Relaxed structures: Pb2SnS2Te

Films of Pb2SnS2Te with (11-20) faces were cut to different thicknesses. Each has the bulk's composition, and bare surfaces. Indices refer to the conventional cell of the ordered crystal (P3m1). The in-plane lattice was held at the bulk's, and all atoms relaxed.

The (11-20) surface of Pb2SnS2Te (P3m1), 4.3 Å film, relaxed in PBE (GPAW):
12
Lattice="10.6325 0 0 0 7.5075 0 0 0 15.1674" pbc="T T F"
Te 5.193 3.738 6.454
Pb 0.078 3.792 6.502
Sn 3.447 1.131 6.597
Pb 7.215 6.506 6.626
S 8.912 1.273 7.003
S 1.737 6.082 7.009
S 1.737 2.328 8.158
S 8.912 5.026 8.164
Pb 7.215 2.752 8.542
Sn 3.447 4.885 8.57
Pb 0.078 0.039 8.665
Te 5.193 7.492 8.713

The (11-20) surface of Pb2SnS2Te (P3m1), 6.5 Å film, relaxed in PBE (GPAW):
18
Lattice="10.6325 0 0 0 7.5075 0 0 0 17.3347" pbc="T T F"
Te 5.109 3.653 6.385
Sn 3.478 1.447 6.628
Pb 7.475 6.457 6.572
S 8.807 1.104 6.711
Pb 0.108 3.938 6.668
S 1.653 5.959 6.758
Pb 0.072 0.038 8.667
S 1.754 2.511 8.667
Pb 7.176 2.51 8.667
Sn 3.312 4.96 8.667
S 8.921 5.004 8.667
Te 5.253 7.429 8.667
S 8.807 1.104 10.624
S 1.653 5.959 10.576
Sn 3.478 1.447 10.706
Pb 0.108 3.938 10.667
Pb 7.475 6.457 10.763
Te 5.109 3.653 10.95

The (11-20) surface of Pb2SnS2Te (P3m1), 8.7 Å film, relaxed in PBE (GPAW):
24
Lattice="10.6325 0 0 0 7.5075 0 0 0 19.5021" pbc="T T F"
Te 5.167 3.728 6.28
Pb 7.393 6.45 6.44
Sn 3.372 1.251 6.469
Pb 0.072 3.852 6.478
S 8.959 1.203 6.776
S 1.681 6.13 6.791
S 1.733 2.397 8.172
S 8.901 4.999 8.233
Pb 7.173 2.645 8.365
Sn 3.404 4.921 8.374
Te 5.253 7.439 8.409
Pb 0.054 0.03 8.555
Pb 0.054 3.784 10.947
Sn 3.404 1.167 11.128
Te 5.253 3.686 11.093
Pb 7.173 6.399 11.137
S 8.901 1.245 11.269
S 1.733 6.151 11.33
S 1.681 2.377 12.712
S 8.959 4.957 12.726
Pb 0.072 0.098 13.024
Sn 3.372 5.004 13.033
Pb 7.393 2.696 13.062
Te 5.167 7.482 13.222
